Tetragonal MoCu3Zn2 from first principles

This crystal was derived from MoRh3Zn2 (P4/mmm) by replacing Rh by Cu.

We optimised the atoms and lattice with plane-wave r2SCAN in our DFT code, keeping the symmetry. For comparison we relaxed it with PBEsol (our DFT code).

Computing times, on virtual CPUs of a shared AMD EPYC server
Method | k-points | One run
r2SCAN (our DFT code) | 13×13×4 | 50 s on 1 CPU
PBEsol (our DFT code) | 13×13×4 | 34 s on 1 CPU
OFR2 (VASP) | 13×13×4 | not given
LAK (VASP) | 13×13×4 | not given
HSE06 (our DFT code) | 11×11×3 | 47 s on 4 CPUs
One run is the wall time to compute the 6-atom cell from scratch, at fixed geometry with those k-points, plus any analysis of its bands, orbitals and charges, which differs between methods.

The plasma energy is the unscreened one, from the bands' slopes on the Fermi surface, which was sampled on a fine grid of its own, and not on the k-mesh. It is not the plasmon's energy, which is shifted by transitions between bands. Among metals that have been measured, Drude fits to optical data mostly come within 10% of such values for simple and noble metals. They are up to about 40% lower for transition metals and their compounds, and lower still for strongly correlated ones. The mean over directions is a root mean square. The resistivity is only the part that phonons cause in a perfect, ordered crystal, by the Boltzmann equation with harmonic phonons and no thermal expansion. In tests, half of 74 compounds measured 1.1 to 2 times r2SCAN's value, or 1.2 to 2.1 times PBEsol's, in part from their defects. A quarter measured more, carbides often several times as much, and a few about a third less than was computed. The mean over directions is the inverse of the mean conductivity, and is near a polycrystal's value.

Method | Formation energy (eV/atom) | Volume per atom (Å³) | Resistivity from phonons at 300 K (mean over directions), in μΩ cm | Drude plasma energy (mean over directions), in eV
r2SCAN | 0.017 | 12.79 | n/a | 7.00
PBEsol | 0.009 | 12.61 | 10.5 | 6.91

It has no band gap in r2SCAN. It has none in HSE06 either.

At 0 K, r2SCAN finds an imaginary vibration in a supercell of 432 atoms, which may only come from too few k-points, though PBEsol finds no imaginary vibration in a supercell of 300 atoms.

Tetragonal, P4/mmm (No. 123), with a = 2.643 Å, c = 10.980 Å
Zn 2g (0, 0, 0.3388)
Mo 1a (0, 0, 0)
Cu 1d (1/2, 1/2, 1/2), 2h (1/2, 1/2, 0.1792)